Relaxed structures: InSb3Se2Te4

In InSb3Se2Te4, every Sb atom was replaced by Al or Bi. Each began in the structure of InSb3Se2Te4, and the atoms and the lattice relaxed within its symmetry.

InSb3Se2Te4 (Imm2), unstable to distortion according to a learned potential, relaxed in PBEsol (GPAW):
{"group": "Imm2", "cell": {"a": 4.244, "b": 6.112, "c": 21.882}, "sites": [["In", "2b", 0, 0.5, 0.6916], ["Sb", "2b", 0, 0.5, 0.0981], ["Sb", "2b", 0, 0.5, 0.3007], ["Sb", "2b", 0, 0.5, 0.9054], ["Se", "2a", 0, 0, 0.1076], ["Se", "2a", 0, 0, 0.4985], ["Te", "2a", 0, 0, 0.3037], ["Te", "2a", 0, 0, 0.695], ["Te", "2a", 0, 0, 0.8985], ["Te", "2b", 0, 0.5, 0.501]]}

InAl3Se2Te4 (Imm2), unstable to distortion according to a learned potential, relaxed in PBEsol (GPAW):
{"group": "Imm2", "cell": {"a": 3.968, "b": 5.868, "c": 21.233}, "sites": [["Al", "2b", 0, 0.5, 0.0932], ["Al", "2b", 0, 0.5, 0.2949], ["Al", "2b", 0, 0.5, 0.9071], ["In", "2b", 0, 0.5, 0.6983], ["Se", "2a", 0, 0, 0.1108], ["Se", "2a", 0, 0, 0.4998], ["Te", "2a", 0, 0, 0.3112], ["Te", "2a", 0, 0, 0.6977], ["Te", "2a", 0, 0, 0.8862], ["Te", "2b", 0, 0.5, 0.5007]]}

InBi3Se2Te4 (Imm2), unstable to distortion according to a learned potential, relaxed in PBEsol (GPAW):
{"group": "Imm2", "cell": {"a": 4.306, "b": 6.228, "c": 22.292}, "sites": [["Bi", "2b", 0, 0.5, 0.0974], ["Bi", "2b", 0, 0.5, 0.303], ["Bi", "2b", 0, 0.5, 0.9035], ["In", "2b", 0, 0.5, 0.689], ["Se", "2a", 0, 0, 0.107], ["Se", "2a", 0, 0, 0.498], ["Te", "2a", 0, 0, 0.3002], ["Te", "2a", 0, 0, 0.6955], ["Te", "2a", 0, 0, 0.9029], ["Te", "2b", 0, 0.5, 0.5036]]}

InAl3Se2Te4 (Imm2), held on the lattice of InSb3Se2Te4, relaxed in r2SCAN (VASP):
{"group": "Imm2", "cell": {"a": 4.281, "b": 6.184, "c": 22.45}, "sites": [["Al", "2b", 0, 0.5, 0.0763], ["Al", "2b", 0, 0.5, 0.3035], ["Al", "2b", 0, 0.5, 0.9], ["In", "2b", 0, 0.5, 0.6868], ["Se", "2a", 0, 0, 0.1099], ["Se", "2a", 0, 0, 0.4946], ["Te", "2a", 0, 0, 0.3196], ["Te", "2a", 0, 0, 0.7209], ["Te", "2a", 0, 0, 0.8932], ["Te", "2b", 0, 0.5, 0.4952]]}

InAl3Se2Te4 (Imm2), held on the lattice of InSb3Se2Te4, relaxed in PBEsol (GPAW):
{"group": "Imm2", "cell": {"a": 4.245, "b": 6.111, "c": 21.885}, "sites": [["Al", "2b", 0, 0.5, 0.0865], ["Al", "2b", 0, 0.5, 0.3006], ["Al", "2b", 0, 0.5, 0.903], ["In", "2b", 0, 0.5, 0.6885], ["Se", "2a", 0, 0, 0.1062], ["Se", "2a", 0, 0, 0.4964], ["Te", "2a", 0, 0, 0.3166], ["Te", "2a", 0, 0, 0.7125], ["Te", "2a", 0, 0, 0.8926], ["Te", "2b", 0, 0.5, 0.4972]]}
